Tetragonal Cs2NaTaTe4 from first principles

Cs2NaTaTe4 was modelled from K2NaNbSe4 (I-42m) by replacing K by Cs, then replacing Nb by Ta, then replacing Se by Te.

The geometry is from r2SCAN (our DFT code, 500 eV cutoff) under symmetry constraints. Single-point runs followed with the hybrid HSE06 (VASP) and PBEsol+SOC (GPAW). Values from PBEsol (our DFT code) follow a separate relaxation.

Computing times, on virtual CPUs of a shared AMD EPYC server
Method | k-points | One run
r2SCAN (our DFT code) | 4×4×4 | 63 s on 1 CPU
PBEsol (our DFT code) | 4×4×4 | 35 s on 1 CPU
PBEsol+SOC (GPAW) | 4×4×4 | not given
SCAN (VASP) | 4×4×4 | not given
TM (VASP) | 4×4×4 | not given
HSE06 (VASP) | 3×3×3 | not given
MN12-SX (VASP) | 3×3×3 | not given
One run is the wall time to compute the 8-atom cell from scratch, at fixed geometry with those k-points, plus any analysis of its bands, orbitals and charges, which differs between methods.

data_Cs2NaTaTe4
_symmetry_space_group_name_H-M 'I-42m'
_symmetry_Int_Tables_number 121
_cell_length_a 9.303
_cell_length_b 9.303
_cell_length_c 7.848
_cell_angle_alpha 90
_cell_angle_beta 90
_cell_angle_gamma 90
loop_
_atom_site_label
_atom_site_fract_x
_atom_site_fract_y
_atom_site_fract_z
Na1 0 0 0
Cs1 0 0.5 0
Te1 0.3392 0.3392 0.1982
Ta1 0 0 0.5

Na has 4 Te at 3.18 Å; Ta has 4 Te at 2.63 Å.

Property | Method and value
Band gap (eV) | r2SCAN gives 1.67, HSE06 gives 2.07, PBEsol gives 1.30, PBEsol+SOC gives 1.16
Formation energy (eV/atom) | r2SCAN gives −0.951, PBEsol gives −0.705
Volume per atom (Å³) | r2SCAN gives 42.45, PBEsol gives 39.82
Mean static permittivity | r2SCAN gives 7.7
Bulk modulus (GPa) | PBEsol gives 13
Harmonic-mean electron mass (m_e) | r2SCAN gives 0.732, PBEsol gives 0.656
Harmonic-mean hole mass (m_e) | r2SCAN gives 0.92, PBEsol gives 0.75
Mean electronic permittivity | r2SCAN gives 4.70
Shear modulus (GPa) | PBEsol gives 5

In r2SCAN the gap is direct; the valence edge is mainly Te p; the conduction edge is mainly Ta d.

At 0 K, r2SCAN finds no imaginary vibration at the zone centre, though the machine-learned potential PET-OMat-S finds almost no stiffness against one strain.